Orthorhombic Zr2PtSi2Ge from first principles

The starting structure is that of ZrPtSi (Pnma), with 1/2 of the Pt replaced by Ge in one ordered arrangement.

We optimised the atoms and lattice with plane-wave r2SCAN in our DFT code, keeping the symmetry. We then ran the hybrid HSE06 (our DFT code) on the result. For comparison we relaxed it with PBEsol (our DFT code) and the machine-learned potential PET-OMat-S.

Computing times, on virtual CPUs of a shared AMD EPYC server
Method | k-points | One run
r2SCAN (our DFT code) | 8×5×4 | 1.9 min on 1 CPU
r2SCAN (VASP) | 8×5×4 | not given
PBEsol (our DFT code) | 8×5×4 | 76 s on 1 CPU
r2SCAN+SOC (our DFT code) | 8×5×4 | 2.3 min on 2 CPUs
HSE06 (our DFT code) | 8×5×4 | 96 s on 6 CPUs
HSEsol (our DFT code) | 8×5×4 | 2.2 min on 6 CPUs
PET-OMat-S | n/a | under 1 s on 1 CPU
One run is the wall time to compute the 12-atom cell from scratch, at fixed geometry with those k-points, plus any analysis of its bands, orbitals and charges, which differs between methods.

HSE06 tends to make a metal's bands too wide and its moments too large, so a GGA is often nearer to measurement. The density of states is a broadened average over interpolated bands, and can be 20% or more from the value at the Fermi level itself.

The crystal is orthorhombic (Pmn21). Its primitive cell in POSCAR format:
Zr2PtSi2Ge
1.0
4.0332 0 0
0 6.5665 0
0 0 7.576
Si Ge Zr Pt
4 2 4 2
Direct
0 0.4323 0.9087
0 0.9674 0.5919
0.5 0.5677 0.4087
0.5 0.0326 0.0919
0 0.5453 0.6015
0.5 0.4547 0.1015
0.5 0.7373 0.8094
0.5 0.2597 0.6774
0 0.2627 0.3094
0 0.7403 0.1774
0 0.0611 0.9111
0.5 0.9389 0.4111

Property | r2SCAN | HSE06 | PBEsol | PET-OMat-S
Formation energy (eV/atom) | −0.834 | n/a | −0.884 | −0.784
Volume per atom (Å³) | 16.72 | n/a | 16.41 | 16.91
Bulk modulus (GPa) | n/a | n/a | 161 | 145
Density of states within 0.4 eV of E_F (states/eV per atom) | 0.33 | 0.28 | 0.36 | n/a
Shear modulus (GPa) | n/a | n/a | 68 | 60
Debye temperature from elasticity (K) | n/a | n/a | 370 | 350
Highest phonon at Γ (cm⁻¹) | n/a | n/a | 363 | 340

It has no band gap in r2SCAN. It has none in HSE06 or HSEsol either.

At 0 K, PBEsol finds no imaginary vibration at the zone centre.